Computed properties of RhAg3Cu4 (Pmm2)

RhAg3Cu4 was derived from NiAg3Cu4 (Pmm2; itself made from Cu by substitution) by replacing Ni by Rh.

Method
VASP relaxed the cell in PBEsol, with PBE PAW potentials (Cu, Rh_pv, Ag), a 500 eV cutoff, Gaussian smearing of 0.1 eV. A copy was also relaxed with the machine-learned potential PET-OMat-S.

Computing times, on virtual CPUs of a shared Intel Xeon server
Method | k-points | One run
PBEsol (VASP) | 10×10×5 | 2.6 min on 2 CPUs
r2SCAN (VASP) | 10×10×5 | 5.8 min on 4 CPUs
PET-OMat-S | n/a | under 1 s on 1 CPU
One run is the wall time to compute the 8-atom cell from scratch, at fixed geometry with those k-points, plus any analysis of its bands, orbitals and charges, which differs between methods.

The density of states is a broadened average over interpolated bands, and can be 20% or more from the value at the Fermi level itself.

Structure
data_RhAg3Cu4
_symmetry_space_group_name_H-M 'Pmm2'
_symmetry_Int_Tables_number 25
_cell_length_a 3.788
_cell_length_b 3.913
_cell_length_c 7.381
_cell_angle_alpha 90
_cell_angle_beta 90
_cell_angle_gamma 90
loop_
_atom_site_label
_atom_site_fract_x
_atom_site_fract_y
_atom_site_fract_z
Rh1 0.5 0 0.2359
Cu1 0 0 0.9993
Cu2 0.5 0.5 0.9969
Cu3 0 0 0.4964
Cu4 0 0.5 0.7653
Ag1 0 0.5 0.239
Ag2 0.5 0.5 0.5064
Ag3 0.5 0 0.7608

Stability
At 0 K, PET-OMat-S finds no imaginary vibration in a supercell of 32 atoms. In PBEsol it is unstable against its elements.

Properties
Method | Formation energy (eV/atom) | Volume per atom (Å³) | Bulk modulus (GPa) | Density of states at E_F (states/eV per atom)
PBEsol | 0.128 | 13.68 | n/a | 0.48
PET-OMat-S | 0.117 | 14.38 | 125 | n/a

It has no band gap in PBEsol, and the states at the Fermi level are mainly Rh d and Cu d.